Crystal record: YPt2Ge2 (I4/mmm)

YPt2Ge2 was modelled from UPt2Ge2 (I4/mmm) by replacing U by Y.

We optimised the atoms and lattice with plane-wave PBEsol in our DFT code, keeping the symmetry. We then ran the hybrid HSE06 (our DFT code) on the result. For comparison we relaxed it with the machine-learned potential PET-OMat-S.

Computing times, on virtual CPUs of a shared AMD EPYC server
Method | k-points | One run
PBEsol (our DFT code) | 8×8×3 | 37 s on 1 CPU
r2SCAN-L (VASP) | 8×8×3 | not given
HSE06 (our DFT code) | 8×8×3 | 68 s on 16 CPUs
PET-OMat-S | n/a | under 1 s on 1 CPU
One run is the wall time to compute the 10-atom cell from scratch, at fixed geometry with those k-points, plus any analysis of its bands, orbitals and charges, which differs between methods.

A machine-learned potential finds that this structure, once disturbed, distorts and gains at least 52 meV per atom. HSE06 tends to make a metal's bands too wide and its moments too large, so a GGA is often nearer to measurement. The density of states is a broadened average over interpolated bands, and can be 20% or more from the value at the Fermi level itself.

{"space_group": "I4/mmm (No. 139)", "abc_angstrom": [4.278, 4.278, 9.919], "angles": [90, 90, 90], "sites": [["Ge", "4e", 0, 0, 0.3784], ["Pt", "4d", 0, 0.5, 0.25], ["Y", "2a", 0, 0, 0]]}

Property | Method and value
Formation energy (eV/atom) | PBEsol gives −0.841, PET-OMat-S gives −0.806
Volume per atom (Å³) | PBEsol gives 18.15, PET-OMat-S gives 18.86
Density of states within 0.4 eV of E_F (states/eV per atom) | PBEsol gives 0.55, HSE06 gives 0.41

It has no band gap in PBEsol. It has none in HSE06 either. r2SCAN in the program VASP has no result, as it relaxes the parent to another structure.

At 0 K, PBEsol finds a vibration that is very soft or unstable.